CsPdI3 (C2/m)

This crystal was modelled from CsPdBr3 (C2/m) by replacing Br by I.

Method
HSE06: hybrid DFT (our DFT code), gave the structure
r2SCAN: meta-GGA DFT (our DFT code), relaxed for itself
SevenNet-0: machine-learned potential, relaxed for itself
rSCAN: meta-GGA DFT (GPAW), at the HSE06 geometry

Computing times, on virtual CPUs of a shared AMD EPYC server
Method | k-points | One run
HSE06 (our DFT code) | 4×4×3 | 80 s on 4 CPUs
r2SCAN (our DFT code) | 4×4×3 | 1.8 min on 1 CPU
rSCAN (GPAW) | 4×4×3 | not given
v2-sregTM (VASP) | 4×4×3 | not given
DD-r2SCANH (our DFT code) | 2×2×2 | 82 s on 2 CPUs
SevenNet-0 | n/a | under 1 s on 1 CPU
One run is the wall time to compute the 10-atom cell from scratch, at fixed geometry with those k-points, plus any analysis of its bands, orbitals and charges, which differs between methods. One run of DD-r2SCANH (our DFT code) leaves out the run for its permittivity.

Spin-orbit coupling is left out of the properties listed below, though the crystal holds I. The formation energy's elemental references include the I2 molecule.

Structure
data_CsPdI3
_symmetry_space_group_name_H-M 'C2/m'
_symmetry_Int_Tables_number 12
_cell_length_a 7.854
_cell_length_b 12.001
_cell_length_c 10.098
_cell_angle_alpha 90
_cell_angle_beta 94.89
_cell_angle_gamma 90
loop_
_atom_site_label
_atom_site_fract_x
_atom_site_fract_y
_atom_site_fract_z
I1 0 0.3529 0
I2 0.2584 0.3451 0.3304
Pd1 0.6348 0 0.1687
Cs1 0.2061 0 0.3196

Stability
At 0 K, HSE06 finds no imaginary vibration at the zone centre, though PBEsol in our DFT code finds a vibration that is very soft or unstable.

Properties
Property | Method and value
Band gap (eV) | HSE06 gives 2.22, r2SCAN gives 1.28, rSCAN gives 1.34
Formation energy (eV/atom) | HSE06 gives −1.018, r2SCAN gives −1.029, SevenNet-0 gives −0.944
Volume per atom (Å³) | HSE06 gives 47.42, r2SCAN gives 45.39, SevenNet-0 gives 49.20
Bulk modulus (GPa) | SevenNet-0 gives 7
Harmonic-mean hole mass (m_e) | r2SCAN gives 1.63
Shear modulus (GPa) | SevenNet-0 gives 2
Debye temperature from elasticity (K) | SevenNet-0 gives 61

Local-orbital LDA in the program SIESTA disagrees on the volume per atom, giving 38.55 Å³. LDA in the program VASP disagrees on the volume per atom, giving 39.12 Å³.